Crystal record: ZrCdZn2 (F-43m)

This crystal was modelled from ZrAuZn2 (F-43m) by replacing Au by Cd.

How was it computed?
Our DFT code relaxed the cell in r2SCAN, with our DFT code's soft PAW datasets, plane waves to 500 eV, Gaussian smearing of 0.1 eV. A copy was also relaxed with PBEsol (our DFT code).

Computing times, on virtual CPUs of a shared AMD EPYC server
Method | k-points | One run
r2SCAN (our DFT code) | 11×11×11 | 30 s on 1 CPU
PBEsol (our DFT code) | 11×11×11 | 17 s on 1 CPU
rSCAN (GPAW) | 11×11×11 | not given
HSE06 (our DFT code) | 9×9×9 | 33 s on 6 CPUs
One run is the wall time to compute the 4-atom cell from scratch, at fixed geometry with those k-points, plus any analysis of its bands, orbitals and charges, which differs between methods.

A machine-learned potential finds that this structure, once disturbed, distorts and gains at least 161 meV per atom. The plasma energy is the unscreened one, from the bands' slopes on the Fermi surface, which was sampled on a fine grid of its own, and not on the k-mesh. It is not the plasmon's energy, which is shifted by transitions between bands. Among metals that have been measured, Drude fits to optical data mostly come within 10% of such values for simple and noble metals. They are up to about 40% lower for transition metals and their compounds, and lower still for strongly correlated ones. The product ρλ of resistivity and mean free path follows from the Fermi surface alone, which was sampled on a fine grid of its own, and not on the k-mesh. It assumes one mean free path λ for all electrons, and gives neither ρ nor λ by itself. The smaller it is, the less resistivity a thin film's or wire's surfaces add. As a guide to real films it is rough: among metals that have been measured, fits to resistivity against thickness match it for some, and are larger for most, at times tenfold.

Where are the atoms?
The crystal is cubic, F-43m (No. 216), with a = 6.576 Å. Its sites are Zn 4b (0, 0, 1/2), 4d (1/4, 1/4, 3/4); Zr 4a (0, 0, 0); Cd 4c (1/4, 1/4, 1/4).

What does the calculation predict?
Property | r2SCAN | PBEsol
Formation energy (eV/atom) | −0.026 | −0.036
Volume per atom (Å³) | 17.77 | 17.37
Drude plasma energy (mean over directions), in eV | 4.22 | 4.05
Resistivity times mean free path, ρλ (mean over directions), in 10⁻¹⁶ Ω m² | 17.3 | 17.5

It has no band gap in r2SCAN, and the states at the Fermi level are mainly Zr d. It has none in HSE06 either.

What is known of its stability?
At 0 K, PBEsol finds no imaginary vibration at the zone centre.